Relaxed structures: PbSiO3

Biaxial strain was applied to PbSiO3 in the (001) plane. Positive strain is tensile. The atoms and the rest of the lattice relaxed, so that the only stress is the imposed one.

PbSiO3 (Pm-3m), relaxed in rMS-RPBEl (VASP):
{"group": "Pm-3m", "cell": {"a": 3.737}, "sites": [["O", "3c", 0, 0.5, 0.5], ["Pb", "1a", 0, 0, 0], ["Si", "1b", 0.5, 0.5, 0.5]]}

PbSiO3 (Pm-3m), relaxed in BLYP (SIESTA):
{"group": "Pm-3m", "cell": {"a": 3.811}, "sites": [["O", "3c", 0, 0.5, 0.5], ["Pb", "1a", 0, 0, 0], ["Si", "1b", 0.5, 0.5, 0.5]]}

PbSiO3 (Pm-3m), -1.5% biaxial strain in the (001) plane, relaxed in r2SCAN (our DFT code):
{"group": "P4/mmm", "cell": {"a": 3.655, "c": 3.781}, "sites": [["O", "1c", 0.5, 0.5, 0], ["O", "2e", 0, 0.5, 0.5], ["Pb", "1a", 0, 0, 0], ["Si", "1d", 0.5, 0.5, 0.5]]}

PbSiO3 (Pm-3m), -1.5% biaxial strain in the (001) plane, relaxed in PBEsol (our DFT code):
{"group": "P4/mmm", "cell": {"a": 3.65, "c": 3.773}, "sites": [["O", "1c", 0.5, 0.5, 0], ["O", "2e", 0, 0.5, 0.5], ["Pb", "1a", 0, 0, 0], ["Si", "1d", 0.5, 0.5, 0.5]]}

PbSiO3 (Pm-3m), -1.5% biaxial strain in the (001) plane, relaxed in rMS-RPBEl (VASP):
{"group": "P4/mmm", "cell": {"a": 3.681, "c": 3.81}, "sites": [["O", "1c", 0.5, 0.5, 0], ["O", "2e", 0, 0.5, 0.5], ["Pb", "1a", 0, 0, 0], ["Si", "1d", 0.5, 0.5, 0.5]]}

PbSiO3 (Pm-3m), -1.5% biaxial strain in the (001) plane, relaxed in BLYP (SIESTA):
{"group": "P4/mmm", "cell": {"a": 3.753, "c": 3.889}, "sites": [["O", "1c", 0.5, 0.5, 0], ["O", "2e", 0, 0.5, 0.5], ["Pb", "1a", 0, 0, 0], ["Si", "1d", 0.5, 0.5, 0.5]]}

PbSiO3 (Pm-3m), -3% biaxial strain in the (001) plane, relaxed in r2SCAN (our DFT code):
{"group": "P4/mmm", "cell": {"a": 3.599, "c": 3.859}, "sites": [["O", "1c", 0.5, 0.5, 0], ["O", "2e", 0, 0.5, 0.5], ["Pb", "1a", 0, 0, 0], ["Si", "1d", 0.5, 0.5, 0.5]]}

PbSiO3 (Pm-3m), -3% biaxial strain in the (001) plane, relaxed in PBEsol (our DFT code):
{"group": "P4/mmm", "cell": {"a": 3.594, "c": 3.848}, "sites": [["O", "1c", 0.5, 0.5, 0], ["O", "2e", 0, 0.5, 0.5], ["Pb", "1a", 0, 0, 0], ["Si", "1d", 0.5, 0.5, 0.5]]}

PbSiO3 (Pm-3m), -3% biaxial strain in the (001) plane, relaxed in rMS-RPBEl (VASP):
{"group": "P4/mmm", "cell": {"a": 3.625, "c": 3.89}, "sites": [["O", "1c", 0.5, 0.5, 0], ["O", "2e", 0, 0.5, 0.5], ["Pb", "1a", 0, 0, 0], ["Si", "1d", 0.5, 0.5, 0.5]]}

PbSiO3 (Pm-3m), -3% biaxial strain in the (001) plane, relaxed in BLYP (SIESTA):
{"group": "P4/mmm", "cell": {"a": 3.696, "c": 3.975}, "sites": [["O", "1c", 0.5, 0.5, 0], ["O", "2e", 0, 0.5, 0.5], ["Pb", "1a", 0, 0, 0], ["Si", "1d", 0.5, 0.5, 0.5]]}

PbSiO3 (Pm-3m), -4.5% biaxial strain in the (001) plane, relaxed in r2SCAN (our DFT code):
{"group": "P4/mmm", "cell": {"a": 3.543, "c": 3.944}, "sites": [["O", "1c", 0.5, 0.5, 0], ["O", "2e", 0, 0.5, 0.5], ["Pb", "1a", 0, 0, 0], ["Si", "1d", 0.5, 0.5, 0.5]]}

PbSiO3 (Pm-3m), -4.5% biaxial strain in the (001) plane, relaxed in PBEsol (our DFT code):
{"group": "P4/mmm", "cell": {"a": 3.538, "c": 3.929}, "sites": [["O", "1c", 0.5, 0.5, 0], ["O", "2e", 0, 0.5, 0.5], ["Pb", "1a", 0, 0, 0], ["Si", "1d", 0.5, 0.5, 0.5]]}

PbSiO3 (Pm-3m), -4.5% biaxial strain in the (001) plane, relaxed in LDA (VASP):
{"group": "P4/mmm", "cell": {"a": 3.506, "c": 3.879}, "sites": [["O", "1c", 0.5, 0.5, 0], ["O", "2e", 0, 0.5, 0.5], ["Pb", "1a", 0, 0, 0], ["Si", "1d", 0.5, 0.5, 0.5]]}

PbSiO3 (Pm-3m), -4.5% biaxial strain in the (001) plane, relaxed in rMS-RPBEl (VASP):
{"group": "P4/mmm", "cell": {"a": 3.569, "c": 3.977}, "sites": [["O", "1c", 0.5, 0.5, 0], ["O", "2e", 0, 0.5, 0.5], ["Pb", "1a", 0, 0, 0], ["Si", "1d", 0.5, 0.5, 0.5]]}

PbSiO3 (Pm-3m), -4.5% biaxial strain in the (001) plane, relaxed in BLYP (SIESTA):
{"group": "P4/mmm", "cell": {"a": 3.639, "c": 4.07}, "sites": [["O", "1c", 0.5, 0.5, 0], ["O", "2e", 0, 0.5, 0.5], ["Pb", "1a", 0, 0, 0], ["Si", "1d", 0.5, 0.5, 0.5]]}

PbSiO3 (Pm-3m), -4.5% biaxial strain in the (001) plane, other dimensions held, relaxed in r2SCAN (our DFT code):
{"group": "P4/mmm", "cell": {"a": 3.543, "c": 3.71}, "sites": [["O", "1c", 0.5, 0.5, 0], ["O", "2e", 0, 0.5, 0.5], ["Pb", "1a", 0, 0, 0], ["Si", "1d", 0.5, 0.5, 0.5]]}

PbSiO3 (Pm-3m), -4.5% biaxial strain in the (001) plane, other dimensions held, relaxed in PBEsol (our DFT code):
{"group": "P4/mmm", "cell": {"a": 3.538, "c": 3.705}, "sites": [["O", "1c", 0.5, 0.5, 0], ["O", "2e", 0, 0.5, 0.5], ["Pb", "1a", 0, 0, 0], ["Si", "1d", 0.5, 0.5, 0.5]]}

PbSiO3 (Pm-3m), -4.5% biaxial strain in the (001) plane, other dimensions held, relaxed in rMS-RPBEl (VASP):
{"group": "P4/mmm", "cell": {"a": 3.569, "c": 3.737}, "sites": [["O", "1c", 0.5, 0.5, 0], ["O", "2e", 0, 0.5, 0.5], ["Pb", "1a", 0, 0, 0], ["Si", "1d", 0.5, 0.5, 0.5]]}

PbSiO3 (Pm-3m), -4.5% biaxial strain in the (001) plane, other dimensions held, relaxed in BLYP (SIESTA):
{"group": "P4/mmm", "cell": {"a": 3.639, "c": 3.811}, "sites": [["O", "1c", 0.5, 0.5, 0], ["O", "2e", 0, 0.5, 0.5], ["Pb", "1a", 0, 0, 0], ["Si", "1d", 0.5, 0.5, 0.5]]}
